Relaxed structures: Al4PAsSb2

Films of Al4PAsSb2 with (11-20) faces were cut to different thicknesses. Each has the bulk's composition, and bare surfaces. Indices refer to the conventional cell of the ordered crystal (P3m1). The in-plane lattice was held at the bulk's, and all atoms relaxed.

Al4PAsSb2 (P3m1), relaxed in HSE06:
{"group": "P3m1", "cell": {"a": 4.141, "c": 13.657}, "sites": [["Al", "1a", 0, 0, 0.001], ["Al", "1a", 0, 0, 0.4943], ["Al", "1b", "1/3", "2/3", 0.2702], ["Al", "1b", "1/3", "2/3", 0.7321], ["As", "1b", "1/3", "2/3", 0.5513], ["P", "1a", 0, 0, 0.3196], ["Sb", "1a", 0, 0, 0.8065], ["Sb", "1b", "1/3", "2/3", 0.0749]]}

The (11-20) surface of Al4PAsSb2 (P3m1), 4.1 Å film, relaxed in HSE06:
16
Lattice="13.6542 0 0 0 7.1732 0 0 0 15.0694" pbc="T T F"
Sb 12.609 3.59 6.091
Sb 2.492 6.006 6.079
As 5.909 3.703 6.404
P 9.191 5.815 6.619
Al 10.235 3.837 7.194
Al 3.663 3.967 7.243
Al 0.111 5.684 7.171
Al 6.992 5.656 7.288
Al 3.663 0.38 7.827
Al 6.992 2.069 7.782
Al 10.235 0.251 7.875
Al 0.111 2.097 7.899
P 9.191 2.229 8.451
As 5.909 0.116 8.666
Sb 12.609 0.003 8.978
Sb 2.492 2.419 8.99

The (11-20) surface of Al4PAsSb2 (P3m1), 4.1 Å film, relaxed in PBEsol:
16
Lattice="13.6339 0 0 0 7.1589 0 0 0 15.0694" pbc="T T F"
Sb 12.588 3.595 6.076
Sb 2.483 5.981 6.069
As 5.899 3.7 6.383
P 9.177 5.801 6.591
Al 10.222 3.828 7.207
Al 0.115 5.672 7.194
Al 3.661 3.957 7.26
Al 6.982 5.648 7.296
Al 3.661 0.377 7.809
Al 6.982 2.068 7.773
Al 10.222 0.248 7.863
Al 0.115 2.092 7.875
P 9.177 2.222 8.478
As 5.899 0.12 8.686
Sb 12.588 0.016 8.993
Sb 2.483 2.401 9.001

The (11-20) surface of Al4PAsSb2 (P3m1), 4.1 Å film, relaxed in r2SCAN:
16
Lattice="13.6769 0 0 0 7.1758 0 0 0 15.0694" pbc="T T F"
Sb 12.631 3.588 6.095
Sb 2.496 6.011 6.081
As 5.917 3.707 6.421
P 9.206 5.813 6.63
Al 10.254 3.835 7.192
Al 3.669 3.97 7.241
Al 0.111 5.687 7.164
Al 7.005 5.659 7.286
Al 3.669 0.382 7.829
Al 7.005 2.071 7.783
Al 10.254 0.247 7.877
Al 0.111 2.1 7.905
P 9.206 2.225 8.439
As 5.917 0.119 8.648
Sb 12.631 0 8.975
Sb 2.496 2.423 8.988

The (11-20) surface of Al4PAsSb2 (P3m1), 6.2 Å film, relaxed in HSE06:
24
Lattice="13.6542 0 0 0 7.1732 0 0 0 17.1389" pbc="T T F"
Sb 12.601 3.36 6.126
Sb 2.627 6.179 6.117
As 6.085 3.501 6.393
P 9.246 6.038 6.537
Al 0.147 5.579 6.807
Al 3.769 3.969 6.867
Al 10.184 3.957 7
Al 7.034 5.625 7.011
Sb 12.612 0.001 8.569
As 5.966 0.062 8.569
Sb 2.51 2.37 8.569
P 9.232 2.383 8.569
Al 6.792 2.511 8.569
Al 13.443 2.552 8.569
Al 3.444 7.007 8.569
Al 9.88 7.12 8.569
Al 10.184 3.957 10.139
Al 7.034 5.625 10.128
Al 3.769 3.969 10.272
Al 0.147 5.579 10.332
P 9.246 6.038 10.602
As 6.085 3.501 10.746
Sb 12.601 3.36 11.013
Sb 2.627 6.179 11.022

The (11-20) surface of Al4PAsSb2 (P3m1), 6.2 Å film, relaxed in PBEsol:
24
Lattice="13.6339 0 0 0 7.1589 0 0 0 17.1389" pbc="T T F"
Sb 12.582 3.346 6.119
Sb 2.619 6.167 6.113
As 6.079 3.489 6.38
P 9.237 6.037 6.52
Al 0.153 5.553 6.844
Al 3.771 3.97 6.902
Al 10.176 3.96 7.021
Al 7.029 5.606 7.032
Sb 12.578 0.018 8.569
As 5.954 0.077 8.569
Sb 2.497 2.339 8.569
P 9.212 2.374 8.569
Al 6.776 2.531 8.569
Al 13.417 2.579 8.569
Al 3.442 6.951 8.569
Al 9.844 7.099 8.569
Al 10.176 3.96 10.118
Al 7.029 5.606 10.107
Al 3.771 3.97 10.237
Al 0.153 5.553 10.295
P 9.237 6.037 10.619
As 6.079 3.489 10.759
Sb 12.582 3.346 11.02
Sb 2.619 6.167 11.026

The (11-20) surface of Al4PAsSb2 (P3m1), 6.2 Å film, relaxed in r2SCAN:
24
Lattice="13.6769 0 0 0 7.1758 0 0 0 17.1389" pbc="T T F"
Sb 12.622 3.366 6.125
Sb 2.631 6.179 6.115
As 6.091 3.508 6.399
P 9.259 6.034 6.54
Al 0.146 5.59 6.799
Al 3.775 3.964 6.859
Al 10.199 3.953 6.997
Al 7.045 5.629 7.008
Sb 12.633 0.004 8.569
As 5.977 0.062 8.569
Sb 2.515 2.369 8.569
P 9.245 2.381 8.569
Al 6.804 2.508 8.569
Al 13.472 2.554 8.569
Al 3.459 7.011 8.569
Al 9.9 7.124 8.569
Al 10.199 3.953 10.142
Al 7.045 5.629 10.131
Al 3.775 3.964 10.279
Al 0.146 5.59 10.34
P 9.259 6.034 10.599
As 6.091 3.508 10.74
Sb 12.622 3.366 11.014
Sb 2.631 6.179 11.024

The (11-20) surface of Al4PAsSb2 (P3m1), 8.3 Å film, relaxed in HSE06:
32
Lattice="13.6542 0 0 0 7.1732 0 0 0 19.2083" pbc="T T F"
Sb 12.592 3.408 6.031
Sb 2.611 6.137 6.019
As 6.103 3.543 6.416
P 9.283 5.984 6.661
Al 3.804 4.018 6.935
Al 0.164 5.556 6.867
Al 10.26 3.934 7.158
Al 7.088 5.594 7.183
Al 13.537 2.484 8.353
Al 3.488 7.085 8.374
Al 6.8 2.456 8.509
Sb 12.636 0.004 8.595
As 5.983 0.054 8.615
Sb 2.56 2.391 8.571
P 9.224 2.364 8.613
Al 9.928 7.157 8.589
As 5.983 3.64 10.594
Al 9.928 3.571 10.619
Sb 12.636 3.59 10.614
Sb 2.56 5.978 10.638
P 9.224 5.951 10.595
Al 6.8 6.043 10.699
Al 3.488 3.498 10.835
Al 13.537 6.071 10.855
Al 7.088 2.007 12.025
Al 10.26 0.347 12.05
Al 3.804 0.431 12.273
Al 0.164 1.969 12.341
P 9.283 2.397 12.547
As 6.103 7.13 12.792
Sb 2.611 2.55 13.189
Sb 12.592 6.995 13.178

The (11-20) surface of Al4PAsSb2 (P3m1), 8.3 Å film, relaxed in PBEsol:
32
Lattice="13.6339 0 0 0 7.1589 0 0 0 19.2083" pbc="T T F"
Sb 12.573 3.4 6.016
Sb 2.596 6.12 6.013
As 6.096 3.536 6.41
P 9.281 5.976 6.656
Al 0.17 5.523 6.915
Al 3.807 4.03 6.979
Al 10.266 3.935 7.194
Al 7.091 5.569 7.221
Al 13.515 2.497 8.344
Al 3.479 7.051 8.367
Al 6.781 2.464 8.512
Sb 12.609 0.016 8.608
As 5.969 0.065 8.617
Sb 2.552 2.373 8.58
P 9.202 2.351 8.614
Al 9.903 7.139 8.599
As 5.969 3.644 10.591
Al 9.903 3.559 10.609
Sb 12.609 3.596 10.601
P 9.202 5.931 10.595
Sb 2.552 5.952 10.629
Al 6.781 6.044 10.696
Al 3.479 3.471 10.841
Al 13.515 6.076 10.865
Al 10.266 0.355 12.014
Al 7.091 1.99 11.988
Al 3.807 0.45 12.229
Al 0.17 1.943 12.293
P 9.281 2.396 12.552
As 6.096 7.116 12.798
Sb 2.596 2.541 13.195
Sb 12.573 6.98 13.192

The (11-20) surface of Al4PAsSb2 (P3m1), 8.3 Å film, relaxed in r2SCAN:
32
Lattice="13.6769 0 0 0 7.1758 0 0 0 19.2083" pbc="T T F"
Sb 12.611 3.408 6.032
Sb 2.617 6.141 6.018
As 6.11 3.547 6.429
P 9.293 5.983 6.664
Al 0.162 5.564 6.848
Al 3.807 4.013 6.921
Al 10.27 3.93 7.144
Al 7.094 5.602 7.172
Al 13.563 2.486 8.358
Al 3.501 7.087 8.376
Al 6.815 2.454 8.514
Sb 12.659 0.003 8.583
As 5.995 0.053 8.609
Sb 2.566 2.392 8.564
P 9.241 2.365 8.61
Al 9.95 7.161 8.587
As 5.995 3.641 10.599
Al 9.95 3.573 10.621
Sb 12.659 3.591 10.625
Sb 2.566 5.98 10.644
P 9.241 5.953 10.598
Al 6.815 6.042 10.695
Al 3.501 3.499 10.832
Al 13.563 6.074 10.851
Al 7.094 2.014 12.037
Al 10.27 0.342 12.064
Al 3.807 0.425 12.288
Al 0.162 1.976 12.36
P 9.293 2.395 12.544
As 6.11 7.135 12.779
Sb 2.617 2.553 13.19
Sb 12.611 6.996 13.176

The (11-20) surface of Al4PAsSb2 (P3m1), 10.3 Å film, relaxed in HSE06:
40
Lattice="13.6542 0 0 0 7.1732 0 0 0 21.2777" pbc="T T F"
Sb 12.584 3.387 6.047
Sb 2.643 6.146 6.012
As 6.141 3.527 6.457
P 9.299 5.989 6.709
Al 0.178 5.55 6.796
Al 3.828 4.009 6.88
Al 10.277 3.942 7.203
Al 7.106 5.589 7.199
Al 13.531 2.485 8.378
Al 3.51 7.085 8.381
Sb 12.638 0.009 8.481
Sb 2.556 2.377 8.468
As 5.995 0.068 8.606
Al 6.836 2.454 8.566
Al 9.945 7.152 8.648
P 9.248 2.358 8.673
Al 3.552 3.541 10.639
As 6.04 3.605 10.639
Al 9.911 3.605 10.639
Sb 12.613 3.572 10.639
Sb 2.612 5.998 10.639
Al 6.797 6.018 10.639
P 9.217 5.988 10.639
Al 13.607 6.011 10.639
P 9.248 2.358 12.604
Al 9.945 7.152 12.63
As 5.995 0.068 12.671
Al 6.836 2.454 12.711
Sb 12.638 0.009 12.797
Sb 2.556 2.377 12.809
Al 13.531 2.485 12.9
Al 3.51 7.085 12.897
Al 10.277 3.942 14.075
Al 7.106 5.589 14.079
Al 3.828 4.009 14.397
Al 0.178 5.55 14.482
P 9.299 5.989 14.569
As 6.141 3.527 14.82
Sb 12.584 3.387 15.23
Sb 2.643 6.146 15.266

The (11-20) surface of Al4PAsSb2 (P3m1), 10.3 Å film, relaxed in PBEsol:
40
Lattice="13.6339 0 0 0 7.1589 0 0 0 21.2777" pbc="T T F"
Sb 12.568 3.371 6.044
Sb 2.633 6.137 6.012
As 6.135 3.517 6.453
P 9.298 5.98 6.706
Al 0.189 5.516 6.839
Al 3.83 4.022 6.924
Al 10.288 3.946 7.244
Al 7.11 5.562 7.239
Al 13.506 2.497 8.383
Al 3.504 7.052 8.381
Sb 12.612 0.018 8.481
Sb 2.547 2.36 8.472
As 5.983 0.079 8.608
Al 6.822 2.461 8.568
P 9.23 2.346 8.676
Al 9.922 7.134 8.657
Al 3.548 3.522 10.639
As 6.032 3.606 10.639
Al 9.876 3.597 10.639
Sb 12.575 3.574 10.639
Sb 2.605 5.976 10.639
Al 6.775 6.016 10.639
P 9.193 5.972 10.639
Al 13.582 6.008 10.639
P 9.23 2.346 12.602
Al 9.922 7.134 12.621
As 5.983 0.079 12.67
Al 6.822 2.461 12.709
Sb 12.612 0.018 12.796
Sb 2.547 2.36 12.805
Al 13.506 2.497 12.894
Al 3.504 7.052 12.897
Al 10.288 3.946 14.034
Al 7.11 5.562 14.039
Al 3.83 4.022 14.354
Al 0.189 5.516 14.439
P 9.298 5.98 14.572
As 6.135 3.517 14.825
Sb 12.568 3.371 15.234
Sb 2.633 6.137 15.266

The (11-20) surface of Al4PAsSb2 (P3m1), 10.3 Å film, relaxed in r2SCAN:
40
Lattice="13.6769 0 0 0 7.1758 0 0 0 21.2777" pbc="T T F"
Sb 12.602 3.39 6.043
Sb 2.647 6.147 6.009
As 6.148 3.533 6.467
P 9.309 5.989 6.711
Al 0.175 5.558 6.781
Al 3.832 4.005 6.868
Al 10.286 3.939 7.189
Al 7.113 5.597 7.191
Al 13.558 2.486 8.375
Al 3.523 7.087 8.38
Sb 12.66 0.009 8.476
Sb 2.563 2.377 8.464
As 6.006 0.067 8.606
Al 6.848 2.453 8.569
Al 9.964 7.156 8.646
P 9.262 2.36 8.671
Al 3.563 3.542 10.639
As 6.05 3.606 10.639
Al 9.935 3.606 10.639
Sb 12.638 3.572 10.639
Sb 2.617 5.999 10.639
Al 6.813 6.019 10.639
P 9.235 5.992 10.639
Al 13.632 6.014 10.639
P 9.262 2.36 12.607
Al 9.964 7.156 12.632
As 6.006 0.067 12.672
Al 6.848 2.453 12.709
Sb 12.66 0.009 12.802
Sb 2.563 2.377 12.814
Al 13.558 2.486 12.903
Al 3.523 7.087 12.898
Al 10.286 3.939 14.089
Al 7.113 5.597 14.087
Al 3.832 4.005 14.41
Al 0.175 5.558 14.497
P 9.309 5.989 14.567
As 6.148 3.533 14.811
Sb 12.602 3.39 15.235
Sb 2.647 6.147 15.269
